Relaxed structures: CsLiCdSe2

The Li and Cd atoms of CsLiCdSe2 were arranged in different patterns on the sites that they share. All patterns used one cell of 20 atoms with 8 of these sites, and the atoms and the lattice relaxed.

CsLiCdSe2 (C2), relaxed in HSE06 (VASP):
{"group": "C2", "cell": {"a": 6.238, "b": 6.238, "c": 8.087, "beta": 112.64}, "sites": [["Cd", "2b", 0, 0.25, 0.5], ["Cs", "2a", 0, 0.9998, 0], ["Li", "2b", 0, 0.7502, 0.5], ["Se", "4c", 0.1493, 0.5, 0.2982]]}

CsLiCdSe2 (started in C2), relaxed in PBEsol (VASP) (doubtful: it relaxed to a cell whose proportions differ from the given one's by over 8%):
{"group": "I-4m2", "cell": {"a": 4.349, "c": 14.568}, "sites": [["Cd", "2d", 0, 0.5, 0.75], ["Cs", "2b", 0, 0, 0.5], ["Li", "2c", 0, 0.5, 0.25], ["Se", "4e", 0, 0, 0.1453]]}

CsLiCdSe2 (C2), relaxed in r2SCAN (VASP):
{"group": "C2", "cell": {"a": 6.232, "b": 6.231, "c": 8.051, "beta": 112.73}, "sites": [["Cd", "2b", 0, 0.25, 0.5], ["Cs", "2a", 0, 0.9997, 0], ["Li", "2b", 0, 0.7504, 0.5], ["Se", "4c", 0.1483, 0.5, 0.2964]]}

CsLiCdSe2 (P2/m), relaxed in HSE06 (VASP):
{"group": "P2/m", "cell": {"a": 6.212, "b": 6.352, "c": 8.037, "beta": 112.69}, "sites": [["Cd", "2k", 0, 0.25, 0.5], ["Cs", "1a", 0, 0, 0], ["Cs", "1e", 0.5, 0.5, 0], ["Li", "2l", 0.5, 0.25, 0.5], ["Se", "2m", 0.356, 0, 0.6987], ["Se", "2n", 0.1576, 0.5, 0.3012]]}

CsLiCdSe2 (P2/m), relaxed in PBEsol (VASP) (doubtful: it relaxed to a cell whose proportions differ from the given one's by over 8%):
{"group": "P2/m", "cell": {"a": 6.126, "b": 6.247, "c": 7.865, "beta": 112.91}, "sites": [["Cd", "2k", 0, 0.25, 0.5], ["Cs", "1a", 0, 0, 0], ["Cs", "1e", 0.5, 0.5, 0], ["Li", "2l", 0.5, 0.25, 0.5], ["Se", "2m", 0.3609, 0, 0.7065], ["Se", "2n", 0.1544, 0.5, 0.2934]]}

CsLiCdSe2 (P2/m), relaxed in r2SCAN (VASP):
{"group": "P2/m", "cell": {"a": 6.212, "b": 6.327, "c": 8.002, "beta": 112.78}, "sites": [["Cd", "2k", 0, 0.25, 0.5], ["Cs", "1a", 0, 0, 0], ["Cs", "1e", 0.5, 0.5, 0], ["Li", "2l", 0.5, 0.25, 0.5], ["Se", "2m", 0.3576, 0, 0.7008], ["Se", "2n", 0.1573, 0.5, 0.2992]]}

CsLiCdSe2 (P2/c), relaxed in HSE06 (VASP):
{"group": "P2/c", "cell": {"a": 8.065, "b": 6.21, "c": 6.351, "beta": 113.12}, "sites": [["Cd", "2f", 0.5, 0, 0.75], ["Cs", "2e", 0, 0.2439, 0.25], ["Li", "2f", 0.5, 0.4998, 0.25], ["Se", "4g", 0.3013, 0.2571, 0.9009]]}

CsLiCdSe2 (P2/c), relaxed in PBEsol (VASP) (doubtful: it relaxed to a cell whose proportions differ from the given one's by over 8%):
{"group": "P2/c", "cell": {"a": 7.89, "b": 6.123, "c": 6.246, "beta": 113.3}, "sites": [["Cd", "2f", 0.5, 0, 0.75], ["Cs", "2e", 0, 0.2423, 0.25], ["Li", "2f", 0.5, 0.5, 0.25], ["Se", "4g", 0.2936, 0.2582, 0.8969]]}

CsLiCdSe2 (P2/c), relaxed in r2SCAN (VASP):
{"group": "P2/c", "cell": {"a": 8.028, "b": 6.208, "c": 6.327, "beta": 113.16}, "sites": [["Cd", "2f", 0.5, 0, 0.25], ["Cs", "2e", 0, 0.244, 0.25], ["Li", "2f", 0.5, 0.4999, 0.75], ["Se", "4g", 0.2993, 0.2578, 0.8998]]}

CsLiCdSe2 (Cm), relaxed in PBEsol (VASP) (doubtful: it relaxed to a cell whose proportions differ from the given one's by over 8%):
{"group": "Cm", "cell": {"a": 12.349, "b": 12.348, "c": 7.91, "beta": 112.96}, "sites": [["Cd", "4b", 0.0108, 0.3665, 0.513], ["Cd", "4b", 0.2458, 0.1327, 0.5183], ["Cs", "2a", 0.0064, 0.5, 0.001], ["Cs", "2a", 0.4961, 0.5, 0.0043], ["Cs", "4b", 0.2524, 0.2559, 0.0081], ["Li", "4b", 0.2524, 0.3822, 0.4804], ["Li", "4b", 0.4887, 0.3827, 0.4834], ["Se", "2a", 0.1691, 0, 0.7095], ["Se", "2a", 0.1831, 0.5, 0.7015], ["Se", "2a", 0.3224, 0.5, 0.2871], ["Se", "2a", 0.3253, 0, 0.3049], ["Se", "4b", 0.0722, 0.2491, 0.287], ["Se", "4b", 0.4266, 0.2579, 0.7057]]}

CsLiCdSe2 (Cm), relaxed in r2SCAN (VASP):
{"group": "Cm", "cell": {"a": 12.516, "b": 12.514, "c": 8.055, "beta": 112.85}, "sites": [["Cd", "4b", 0.0112, 0.3665, 0.5137], ["Cd", "4b", 0.2454, 0.1331, 0.5178], ["Cs", "2a", 0.0063, 0.5, 0.002], ["Cs", "2a", 0.4962, 0.5, 0.0034], ["Cs", "4b", 0.2524, 0.2554, 0.0083], ["Li", "4b", 0.2525, 0.3833, 0.4791], ["Li", "4b", 0.4883, 0.3827, 0.4845], ["Se", "2a", 0.1683, 0, 0.7036], ["Se", "2a", 0.1816, 0.5, 0.6959], ["Se", "2a", 0.3243, 0.5, 0.2928], ["Se", "2a", 0.3267, 0, 0.3103], ["Se", "4b", 0.0734, 0.2495, 0.2926], ["Se", "4b", 0.425, 0.2574, 0.7]]}
